Relaxed structures: Mg7In2Ga2

Films of Mg7In2Ga2 with (100) faces were cut to different thicknesses. Each has the bulk's composition, and bare surfaces. Indices refer to the conventional cell of the ordered crystal (C2/m). The in-plane lattice was held at the bulk's, and all atoms relaxed.

The (100) surface of Mg7In2Ga2 (C2/m), 3.4 Å film, relaxed in PBEsol:
11
Lattice="8.1663 0 0 0 8.4961 0 0 0 16.0203" pbc="T T F"
Mg 1.987 1.601 6.936
Mg 1.987 6.895 6.936
Ga 7.167 0 7.046
Mg 3.803 4.248 7
In 5.004 1.605 8.01
Mg 0.921 4.248 8.01
In 5.004 6.891 8.01
Ga 2.841 0 8.974
Mg 6.205 4.248 9.021
Mg 8.02 1.601 9.085
Mg 8.02 6.895 9.085

The (100) surface of Mg7In2Ga2 (C2/m), 6.8 Å film, relaxed in PBEsol:
22
Lattice="8.1663 0 0 0 8.4961 0 0 0 19.4442" pbc="T T F"
Mg 1.62 1.563 7.009
Mg 3.462 4.248 6.994
Mg 1.62 6.933 7.009
Ga 7.292 0 7.401
In 4.973 1.672 7.541
In 4.973 6.824 7.541
Mg 0.565 4.248 7.942
Ga 2.877 0 8.863
Mg 5.609 4.248 9.279
Mg 8.017 1.613 9.618
Mg 8.017 6.884 9.618
Mg 2.911 2.635 9.826
Mg 2.911 5.861 9.826
Mg 5.319 0 10.165
Ga 8.051 4.248 10.581
Mg 2.197 0 11.502
In 5.955 2.576 11.904
In 5.955 5.92 11.904
Ga 3.636 4.248 12.043
Mg 1.142 2.685 12.435
Mg 1.142 5.811 12.435
Mg 7.466 0 12.451

The (100) surface of Mg7In2Ga2 (C2/m), 10.3 Å film, relaxed in PBEsol:
33
Lattice="8.1663 0 0 0 8.4961 0 0 0 22.868" pbc="T T F"
Mg 1.564 1.581 6.959
Mg 1.564 6.915 6.959
Mg 3.411 4.248 7.116
Ga 7.286 0 7.293
In 4.939 1.628 7.632
In 4.939 6.868 7.632
Mg 0.566 4.248 7.879
Ga 2.695 0 8.858
Mg 5.847 4.248 8.93
Mg 7.92 1.604 9.531
Mg 7.92 6.892 9.531
Mg 2.862 2.678 9.96
Mg 2.862 5.818 9.96
Mg 4.973 0 10.314
Ga 0.238 4.248 10.63
Mg 1.841 0 11.434
In 5.924 2.649 11.434
In 5.924 5.847 11.434
Ga 3.444 4.248 12.239
Mg 6.876 0 12.554
Mg 0.82 2.678 12.908
Mg 0.82 5.818 12.908
Mg 3.929 1.604 13.337
Mg 3.929 6.892 13.337
Mg 6.001 4.248 13.938
Ga 0.987 0 14.01
Mg 3.116 4.248 14.989
In 6.909 1.628 15.236
In 6.909 6.868 15.236
Ga 4.563 0 15.575
Mg 0.271 4.248 15.752
Mg 2.118 1.581 15.909
Mg 2.118 6.915 15.909
